Relaxed structures: K3CuC4N4

In K3CuC4N4, one C atom in 8 (2-fold site) was replaced by B, Si or As. All runs used one cell of 24 atoms, in which the atoms and the lattice relaxed.

K3CuC4N4 (R3c), relaxed in r2SCAN:
{"group": "R3c", "cell": {"a": 9.647, "c": 17.031}, "sites": [["C", "6a", 0, 0, 0.1734], ["C", "18b", 0.0175, 0.1972, 0.522], ["Cu", "6a", 0, 0, 0.0589], ["K", "18b", 0.0443, 0.4281, 0.0021], ["N", "6a", 0, 0, 0.2422], ["N", "18b", 0.0107, 0.3808, 0.1706]]}

K3CuC4N4 (R3c), relaxed in r2SCAN+D3(BJ):
{"group": "R3c", "cell": {"a": 9.53, "c": 16.951}, "sites": [["C", "6a", 0, 0, 0.1736], ["C", "18b", 0.0122, 0.1965, 0.5215], ["Cu", "6a", 0, 0, 0.0586], ["K", "18b", 0.043, 0.4225, 0.0028], ["N", "6a", 0, 0, 0.2426], ["N", "18b", 0.01, 0.3741, 0.1703]]}

B substituting for C (2-fold site) in K3CuC4N4 (R3c), 1 in 8, spin-polarized, relaxed in r2SCAN:
{"group": "R3", "cell": {"a": 9.957, "c": 16.48}, "sites": [["B", "3a", 0, 0, 0.1645], ["C", "3a", 0, 0, 0.6776], ["C", "9b", 0.0286, 0.8273, 0.0219], ["C", "9b", 0.0328, 0.1992, 0.5234], ["Cu", "3a", 0, 0, 0.0418], ["Cu", "3a", 0, 0, 0.5593], ["K", "9b", 0.0542, 0.2652, 0.329], ["K", "9b", 0.0548, 0.6066, 0.5011], ["N", "3a", 0, 0, 0.2421], ["N", "3a", 0, 0, 0.7486], ["N", "9b", 0.0077, 0.6193, 0.6793], ["N", "9b", 0.0106, 0.3981, 0.1732]]}

B substituting for C (2-fold site) in K3CuC4N4 (R3c), 1 in 8, spin-polarized, relaxed in PBEsol:
{"group": "R3", "cell": {"a": 9.952, "c": 16.338}, "sites": [["B", "3a", 0, 0, 0.1634], ["C", "3a", 0, 0, 0.6776], ["C", "9b", 0.0319, 0.8306, 0.0226], ["C", "9b", 0.0347, 0.1983, 0.524], ["Cu", "3a", 0, 0, 0.0405], ["Cu", "3a", 0, 0, 0.5597], ["K", "9b", 0.0564, 0.2628, 0.3281], ["K", "9b", 0.0575, 0.6048, 0.5003], ["N", "3a", 0, 0, 0.2421], ["N", "3a", 0, 0, 0.7497], ["N", "9b", 0.0063, 0.6149, 0.6799], ["N", "9b", 0.0105, 0.4009, 0.1732]]}

B substituting for C (2-fold site) in K3CuC4N4 (R3c), 1 in 8, spin-polarized, relaxed in r2SCAN+D3(BJ):
{"group": "R3", "cell": {"a": 9.828, "c": 16.452}, "sites": [["B", "3a", 0, 0, 0.1647], ["C", "3a", 0, 0, 0.6764], ["C", "9b", 0.0222, 0.8216, 0.0218], ["C", "9b", 0.0262, 0.1987, 0.5222], ["Cu", "3a", 0, 0, 0.0419], ["Cu", "3a", 0, 0, 0.5579], ["K", "9b", 0.048, 0.2645, 0.3303], ["K", "9b", 0.0533, 0.6124, 0.503], ["N", "3a", 0, 0, 0.2424], ["N", "3a", 0, 0, 0.7476], ["N", "9b", 0.0074, 0.6272, 0.6788], ["N", "9b", 0.0098, 0.3897, 0.1727]]}

Si substituting for C (2-fold site) in K3CuC4N4 (R3c), 1 in 8, relaxed in r2SCAN:
{"group": "R3", "cell": {"a": 9.788, "c": 17.057}, "sites": [["C", "3a", 0, 0, 0.6737], ["C", "9b", 0.0079, 0.8138, 0.0151], ["C", "9b", 0.0134, 0.1946, 0.5234], ["Cu", "3a", 0, 0, 0.0407], ["Cu", "3a", 0, 0, 0.559], ["K", "9b", 0.0387, 0.7712, 0.8337], ["K", "9b", 0.0432, 0.2741, 0.3362], ["N", "3a", 0, 0, 0.2655], ["N", "3a", 0, 0, 0.7424], ["N", "9b", 0.015, 0.3792, 0.173], ["N", "9b", 0.0156, 0.6475, 0.673], ["Si", "3a", 0, 0, 0.173]]}

Si substituting for C (2-fold site) in K3CuC4N4 (R3c), 1 in 8, relaxed in PBEsol:
{"group": "R3", "cell": {"a": 9.774, "c": 16.94}, "sites": [["C", "3a", 0, 0, 0.674], ["C", "9b", 0.0116, 0.8165, 0.0151], ["C", "9b", 0.0166, 0.1944, 0.5243], ["Cu", "3a", 0, 0, 0.0382], ["Cu", "3a", 0, 0, 0.5599], ["K", "9b", 0.0413, 0.7753, 0.8333], ["K", "9b", 0.0451, 0.2712, 0.3356], ["N", "3a", 0, 0, 0.2647], ["N", "3a", 0, 0, 0.7436], ["N", "9b", 0.0132, 0.6432, 0.6739], ["N", "9b", 0.0148, 0.3816, 0.173], ["Si", "3a", 0, 0, 0.1711]]}

Si substituting for C (2-fold site) in K3CuC4N4 (R3c), 1 in 8, relaxed in r2SCAN+D3(BJ):
{"group": "R3", "cell": {"a": 9.662, "c": 16.958}, "sites": [["C", "3a", 0, 0, 0.6736], ["C", "9b", 0.0032, 0.8095, 0.0148], ["C", "9b", 0.0076, 0.1938, 0.5226], ["Cu", "3a", 0, 0, 0.0407], ["Cu", "3a", 0, 0, 0.5584], ["K", "9b", 0.0342, 0.7659, 0.8345], ["K", "9b", 0.0391, 0.2751, 0.3369], ["N", "3a", 0, 0, 0.2666], ["N", "3a", 0, 0, 0.7427], ["N", "9b", 0.0134, 0.6951, 0.0059], ["N", "9b", 0.0146, 0.3718, 0.1725], ["Si", "3a", 0, 0, 0.1737]]}

As substituting for C (2-fold site) in K3CuC4N4 (R3c), 1 in 8, spin-polarized, relaxed in r2SCAN:
{"group": "R3", "cell": {"a": 9.817, "c": 17.151}, "sites": [["As", "3a", 0, 0, 0.1764], ["C", "3a", 0, 0, 0.6744], ["C", "9b", 0.0099, 0.8126, 0.0112], ["C", "9b", 0.019, 0.1962, 0.5249], ["Cu", "3a", 0, 0, 0.0235], ["Cu", "3a", 0, 0, 0.5606], ["K", "9b", 0.0436, 0.7727, 0.8324], ["K", "9b", 0.0447, 0.2827, 0.3382], ["N", "3a", 0, 0, 0.2742], ["N", "3a", 0, 0, 0.7427], ["N", "9b", 0.0117, 0.6449, 0.6745], ["N", "9b", 0.0131, 0.3853, 0.174]]}

As substituting for C (2-fold site) in K3CuC4N4 (R3c), 1 in 8, spin-polarized, relaxed in PBEsol:
{"group": "R3", "cell": {"a": 9.794, "c": 17.041}, "sites": [["As", "3a", 0, 0, 0.1732], ["C", "3a", 0, 0, 0.6745], ["C", "9b", 0.013, 0.8152, 0.0121], ["C", "9b", 0.0213, 0.1957, 0.5255], ["Cu", "3a", 0, 0, 0.0255], ["Cu", "3a", 0, 0, 0.5613], ["K", "9b", 0.0458, 0.7766, 0.8321], ["K", "9b", 0.0464, 0.2793, 0.3374], ["N", "3a", 0, 0, 0.2721], ["N", "3a", 0, 0, 0.7437], ["N", "9b", 0.0099, 0.6413, 0.6749], ["N", "9b", 0.0131, 0.3872, 0.1737]]}

As substituting for C (2-fold site) in K3CuC4N4 (R3c), 1 in 8, spin-polarized, relaxed in r2SCAN+D3(BJ):
{"group": "R3", "cell": {"a": 9.7, "c": 17.032}, "sites": [["As", "3a", 0, 0, 0.1772], ["C", "3a", 0, 0, 0.6743], ["C", "9b", 0.0055, 0.8085, 0.011], ["C", "9b", 0.0139, 0.1957, 0.524], ["Cu", "3a", 0, 0, 0.0236], ["Cu", "3a", 0, 0, 0.5598], ["K", "9b", 0.0393, 0.7676, 0.8331], ["K", "9b", 0.0408, 0.2842, 0.3388], ["N", "3a", 0, 0, 0.2757], ["N", "3a", 0, 0, 0.7431], ["N", "9b", 0.0109, 0.65, 0.6738], ["N", "9b", 0.0122, 0.3784, 0.1738]]}
